Monoclinic Ga2AlAs3 from first principles

The starting structure is that of GaAs (F-43m), with 1/3 of the Ga replaced by Al in one ordered arrangement.

How was it computed?
We optimised the atoms and lattice with plane-wave HSE06 in our DFT code, keeping the symmetry. For comparison we relaxed it with r2SCAN (our DFT code) and the machine-learned potential PET-OMAD-S+D3(BJ).

Computing times, on virtual CPUs of a shared AMD EPYC server
Method | k-points | One run
HSE06 (our DFT code) | 5×5×4 | 65 s on 6 CPUs
r2SCAN (our DFT code) | 5×5×4 | 2.3 min on 1 CPU
rSCAN (GPAW) | 5×5×4 | not given
HSE03 (VASP) | 3×3×2 | not given
PET-OMAD-S+D3(BJ) | n/a | under 1 s on 1 CPU
One run is the wall time to compute the 12-atom cell from scratch, at fixed geometry with those k-points, plus any analysis of its bands, orbitals and charges, which differs between methods.

Where are the atoms?
Monoclinic, C2 (No. 5), with a = 12.707 Å, b = 5.683 Å, c = 8.038 Å, β = 108.4°
Al 4c (0.3333, 1/3, 0.167)
Ga 2b (0, 0.333, 1/2), 4c (1/3, 0.333, 0.667), 2a (0, 0.333, 0)
As 4c (0.1666, 0.083, 0.584), 4c (0.4997, 0.084, 0.250), 4c (0.1669, 0.083, 0.083)

What does the calculation predict?
Band gap (eV): HSE06 gives 1.73, r2SCAN gives 1.42
Formation energy (eV/atom): HSE06 gives −0.517, r2SCAN gives −0.514, PET-OMAD-S+D3(BJ) gives −0.293
Volume per atom (Å³): HSE06 gives 22.94, r2SCAN gives 22.80, PET-OMAD-S+D3(BJ) gives 22.11
Bulk modulus (GPa): PET-OMAD-S+D3(BJ) gives 70

In HSE06 the gap is direct. vdW-DF3-opt2 typically makes a semiconductor's gap 1.2 eV too narrow. VdW-DF3-opt2 in the program Quantum ESPRESSO disagrees on the band gap, giving 0.70 eV. PBEsol in the program GPAW disagrees on the band gap, giving 0.84 eV.

What has been measured?
The measured band gap is 1.853 eV at 293 K (Papatryfonos et al., 2021; on samples of about this composition whose sites are disordered), while HSE06 gives 1.73 eV.

What is known of its stability?
At 0 K, PBEsol in the program GPAW finds no imaginary vibration at the zone centre.